Relaxed structures: C5H6N2O5

Hydrostatic pressure was applied to C5H6N2O5. The atoms and the lattice relaxed at each pressure.

C5H6N2O5 (P-1), at 2 GPa, relaxed in HSE06+D3 (VASP):
{"group": "P-1", "cell": {"a": 5.704, "b": 6.44, "c": 9.064, "alpha": 77.94, "beta": 73.4, "gamma": 70.69}, "sites": [["C", "2i", 0.064, 0.1781, 0.7944], ["C", "2i", 0.2754, 0.1592, 0.2046], ["C", "2i", 0.328, 0.292, 0.5495], ["C", "2i", 0.4511, 0.858, 0.4026], ["C", "2i", 0.4866, 0.9845, 0.2639], ["H", "2i", 0.0645, 0.5957, 0.3802], ["H", "2i", 0.0874, 0.6994, 0.7603], ["H", "2i", 0.2573, 0.9332, 0.937], ["H", "2i", 0.2636, 0.8709, 0.4773], ["H", "2i", 0.2925, 0.4709, 0.9226], ["H", "2i", 0.45, 0.5373, 0.7506], ["N", "2i", 0.099, 0.2941, 0.6496], ["N", "2i", 0.2791, 0.0327, 0.8316], ["O", "2i", 0.049, 0.1794, 0.2947], ["O", "2i", 0.1503, 0.7962, 0.1189], ["O", "2i", 0.2823, 0.5407, 0.8176], ["O", "2i", 0.3264, 0.2709, 0.0803], ["O", "2i", 0.332, 0.415, 0.4233]]}

C5H6N2O5 (P-1), at 2 GPa, relaxed in r2SCAN+D3(BJ) (our DFT code):
{"group": "P-1", "cell": {"a": 5.658, "b": 6.336, "c": 8.997, "alpha": 80.06, "beta": 73.82, "gamma": 71.19}, "sites": [["C", "2i", 0.0612, 0.182, 0.7942], ["C", "2i", 0.2734, 0.1581, 0.208], ["C", "2i", 0.3301, 0.2929, 0.5497], ["C", "2i", 0.4486, 0.8561, 0.4026], ["C", "2i", 0.4845, 0.9825, 0.2652], ["H", "2i", 0.0661, 0.5948, 0.3805], ["H", "2i", 0.0877, 0.7022, 0.7582], ["H", "2i", 0.2575, 0.9373, 0.934], ["H", "2i", 0.2597, 0.8702, 0.4772], ["H", "2i", 0.284, 0.4846, 0.9311], ["H", "2i", 0.4513, 0.5347, 0.7624], ["N", "2i", 0.0976, 0.2952, 0.6496], ["N", "2i", 0.2787, 0.0358, 0.83], ["O", "2i", 0.0442, 0.1795, 0.2985], ["O", "2i", 0.1538, 0.7915, 0.1183], ["O", "2i", 0.2799, 0.5384, 0.8237], ["O", "2i", 0.3242, 0.2702, 0.0857], ["O", "2i", 0.3358, 0.413, 0.4244]]}

C5H6N2O5 (P-1), at 4 GPa, relaxed in HSE06+D3 (VASP):
{"group": "P-1", "cell": {"a": 5.318, "b": 6.34, "c": 9.049, "alpha": 81.88, "beta": 76.58, "gamma": 68.42}, "sites": [["C", "2i", 0.0752, 0.1788, 0.7925], ["C", "2i", 0.2012, 0.1806, 0.2128], ["C", "2i", 0.3426, 0.2849, 0.5579], ["C", "2i", 0.4144, 0.8751, 0.397], ["C", "2i", 0.4403, 0.0019, 0.266], ["H", "2i", 0.0782, 0.5857, 0.3767], ["H", "2i", 0.1908, 0.6675, 0.7464], ["H", "2i", 0.2185, 0.894, 0.4707], ["H", "2i", 0.2629, 0.4827, 0.943], ["H", "2i", 0.2979, 0.9247, 0.9252], ["H", "2i", 0.4521, 0.5778, 0.165], ["N", "2i", 0.1004, 0.2984, 0.6565], ["N", "2i", 0.3122, 0.0253, 0.8273], ["O", "2i", 0.033, 0.7849, 0.6932], ["O", "2i", 0.152, 0.794, 0.123], ["O", "2i", 0.2351, 0.2811, 0.089], ["O", "2i", 0.3418, 0.4016, 0.4363], ["O", "2i", 0.3579, 0.5269, 0.8455]]}

C5H6N2O5 (P-1), at 4 GPa, relaxed in rVV10 (our DFT code):
{"group": "P-1", "cell": {"a": 5.312, "b": 6.282, "c": 9.096, "alpha": 82.71, "beta": 76.58, "gamma": 69.55}, "sites": [["C", "2i", 0.0721, 0.1821, 0.7939], ["C", "2i", 0.2042, 0.1777, 0.2133], ["C", "2i", 0.3455, 0.2858, 0.5571], ["C", "2i", 0.414, 0.8727, 0.3972], ["C", "2i", 0.4413, 0, 0.2657], ["H", "2i", 0.0788, 0.5844, 0.3762], ["H", "2i", 0.1876, 0.6712, 0.7419], ["H", "2i", 0.2169, 0.8922, 0.4712], ["H", "2i", 0.2572, 0.4932, 0.9448], ["H", "2i", 0.2925, 0.9269, 0.9266], ["H", "2i", 0.455, 0.5764, 0.1624], ["N", "2i", 0.0994, 0.3004, 0.6568], ["N", "2i", 0.3093, 0.0281, 0.8284], ["O", "2i", 0.0316, 0.7864, 0.6891], ["O", "2i", 0.1565, 0.7909, 0.1202], ["O", "2i", 0.2356, 0.2766, 0.0883], ["O", "2i", 0.3473, 0.4005, 0.4343], ["O", "2i", 0.3566, 0.5328, 0.8462]]}

C5H6N2O5 (P-1), at 4 GPa, relaxed in r2SCAN+D3(BJ) (our DFT code):
{"group": "P-1", "cell": {"a": 5.284, "b": 6.246, "c": 8.994, "alpha": 83.12, "beta": 77.08, "gamma": 69.2}, "sites": [["C", "2i", 0.0754, 0.1808, 0.7927], ["C", "2i", 0.2001, 0.1804, 0.214], ["C", "2i", 0.3455, 0.2858, 0.5573], ["C", "2i", 0.4123, 0.873, 0.3971], ["C", "2i", 0.4385, 0.0009, 0.2663], ["H", "2i", 0.0774, 0.5852, 0.3768], ["H", "2i", 0.1901, 0.6689, 0.7431], ["H", "2i", 0.2158, 0.8929, 0.4706], ["H", "2i", 0.2611, 0.4917, 0.9442], ["H", "2i", 0.2988, 0.9252, 0.9242], ["H", "2i", 0.4534, 0.5767, 0.1635], ["N", "2i", 0.1012, 0.2995, 0.6564], ["N", "2i", 0.3135, 0.0268, 0.827], ["O", "2i", 0.0338, 0.7846, 0.69], ["O", "2i", 0.1511, 0.7929, 0.122], ["O", "2i", 0.2317, 0.2806, 0.0902], ["O", "2i", 0.3448, 0.4008, 0.4354], ["O", "2i", 0.3584, 0.5314, 0.8463]]}

C5H6N2O5 (P-1), at 6 GPa, relaxed in HSE06+D3 (VASP):
{"group": "P-1", "cell": {"a": 5.242, "b": 6.215, "c": 8.903, "alpha": 82.9, "beta": 77.09, "gamma": 69.11}, "sites": [["C", "2i", 0.0753, 0.1784, 0.794], ["C", "2i", 0.1962, 0.1834, 0.2139], ["C", "2i", 0.3436, 0.2852, 0.5576], ["C", "2i", 0.4115, 0.8749, 0.3975], ["C", "2i", 0.4375, 0.003, 0.2657], ["H", "2i", 0.0808, 0.5855, 0.3767], ["H", "2i", 0.1992, 0.6644, 0.745], ["H", "2i", 0.2143, 0.8938, 0.4721], ["H", "2i", 0.262, 0.4852, 0.9436], ["H", "2i", 0.2986, 0.9225, 0.9274], ["H", "2i", 0.448, 0.5805, 0.1636], ["N", "2i", 0.0996, 0.298, 0.6569], ["N", "2i", 0.3138, 0.0244, 0.829], ["O", "2i", 0.039, 0.7831, 0.6908], ["O", "2i", 0.1539, 0.7944, 0.1202], ["O", "2i", 0.2291, 0.2862, 0.0895], ["O", "2i", 0.3423, 0.4024, 0.4348], ["O", "2i", 0.3609, 0.5261, 0.8451]]}

C5H6N2O5 (P-1), at 6 GPa, relaxed in rVV10 (our DFT code):
{"group": "P-1", "cell": {"a": 5.247, "b": 6.177, "c": 8.946, "alpha": 83.79, "beta": 77.24, "gamma": 70.13}, "sites": [["C", "2i", 0.0732, 0.1814, 0.7951], ["C", "2i", 0.1991, 0.181, 0.2145], ["C", "2i", 0.3461, 0.2858, 0.557], ["C", "2i", 0.4115, 0.8727, 0.3973], ["C", "2i", 0.4382, 0.0015, 0.2654], ["H", "2i", 0.0809, 0.5846, 0.3764], ["H", "2i", 0.1954, 0.6682, 0.7398], ["H", "2i", 0.2135, 0.8922, 0.472], ["H", "2i", 0.2568, 0.4943, 0.9447], ["H", "2i", 0.2943, 0.9241, 0.9281], ["H", "2i", 0.4502, 0.5786, 0.1607], ["N", "2i", 0.0989, 0.2994, 0.6569], ["N", "2i", 0.3117, 0.0267, 0.8296], ["O", "2i", 0.037, 0.7843, 0.6866], ["O", "2i", 0.1567, 0.7913, 0.1179], ["O", "2i", 0.2288, 0.2828, 0.0894], ["O", "2i", 0.3473, 0.401, 0.4331], ["O", "2i", 0.3598, 0.5305, 0.8455]]}

C5H6N2O5 (P-1), at 6 GPa, relaxed in r2SCAN+D3(BJ) (our DFT code):
{"group": "P-1", "cell": {"a": 5.211, "b": 6.14, "c": 8.857, "alpha": 84.08, "beta": 77.64, "gamma": 69.84}, "sites": [["C", "2i", 0.0758, 0.1803, 0.7944], ["C", "2i", 0.195, 0.1837, 0.2151], ["C", "2i", 0.346, 0.2859, 0.5573], ["C", "2i", 0.4098, 0.8731, 0.3973], ["C", "2i", 0.4356, 0.0023, 0.2659], ["H", "2i", 0.0801, 0.585, 0.3766], ["H", "2i", 0.1985, 0.6658, 0.741], ["H", "2i", 0.2121, 0.8932, 0.4717], ["H", "2i", 0.2597, 0.4946, 0.9442], ["H", "2i", 0.2999, 0.9228, 0.9263], ["H", "2i", 0.4489, 0.5801, 0.1615], ["N", "2i", 0.1002, 0.2988, 0.6569], ["N", "2i", 0.3154, 0.0257, 0.8287], ["O", "2i", 0.0396, 0.7826, 0.6875], ["O", "2i", 0.1523, 0.7933, 0.1191], ["O", "2i", 0.2252, 0.2866, 0.0911], ["O", "2i", 0.3449, 0.4013, 0.4342], ["O", "2i", 0.362, 0.5295, 0.8454]]}
